Relaxed structures: Cs2TlFeF6

Shear strain was applied to Cs2TlFeF6 between [110] and [001]. The strain is the decrease of the right angle between them, in hundredths of a radian. Indices refer to the conventional cell of the ordered crystal (Fm-3m). Only the atoms relaxed in the strained cells.

Cs2TlFeF6 (Fm-3m), spin-polarized, relaxed in LDA (VASP):
{"group": "Fm-3m", "cell": {"a": 8.971}, "sites": [["Cs", "8c", 0.25, 0.25, 0.25], ["F", "24e", 0, 0, 0.2143], ["Fe", "4a", 0, 0, 0], ["Tl", "4b", 0, 0, 0.5]]}

Cs2TlFeF6 (Fm-3m), +1.12% shear strain between [110] and [001], spin-polarized, relaxed in LDA (VASP):
{"group": "C2/m", "cell": {"a": 10.929, "b": 6.343, "c": 6.343, "beta": 124.84}, "sites": [["Cs", "4i", 0.25, 0.5, 0.2497], ["F", "4i", 0.2143, 0, 0.2128], ["F", "8j", 0.0007, 0.2143, 0.7864], ["Fe", "2a", 0, 0, 0], ["Tl", "2d", 0, 0.5, 0.5]]}

Cs2TlFeF6 (Fm-3m), +2.25% shear strain between [110] and [001], spin-polarized, relaxed in LDA (VASP):
{"group": "C2/m", "cell": {"a": 10.871, "b": 6.343, "c": 6.344, "beta": 124.4}, "sites": [["Cs", "4i", 0.2498, 0.5, 0.2492], ["F", "4i", 0.2144, 0, 0.2112], ["F", "8j", 0.0014, 0.2143, 0.7871], ["Fe", "2a", 0, 0, 0], ["Tl", "2d", 0, 0.5, 0.5]]}

Cs2TlFeF6 (Fm-3m), +3.38% shear strain between [110] and [001], spin-polarized, relaxed in LDA (VASP):
{"group": "C2/m", "cell": {"a": 10.812, "b": 6.343, "c": 6.344, "beta": 123.97}, "sites": [["Cs", "4i", 0.2496, 0.5, 0.2485], ["F", "4i", 0.2144, 0, 0.2092], ["F", "8j", 0.0021, 0.2144, 0.7878], ["Fe", "2a", 0, 0, 0], ["Tl", "2d", 0, 0.5, 0.5]]}
